Relaxed structures: Ca2BiTaO6

In Ca2BiTaO6, every Bi atom was replaced by Ti or La. Each began in the structure of Ca2BiTaO6, and the atoms and the lattice relaxed within its symmetry.

Ca2BiTaO6 (I4/m), unstable to distortion according to a learned potential, relaxed in PBEsol (VASP):
{"group": "I4/m", "cell": {"a": 5.763, "c": 8.415}, "sites": [["Bi", "2b", 0, 0, 0.5], ["Ca", "4d", 0, 0.5, 0.25], ["O", "4e", 0, 0, 0.2334], ["O", "8h", 0.1404, 0.3159, 0], ["Ta", "2a", 0, 0, 0]]}
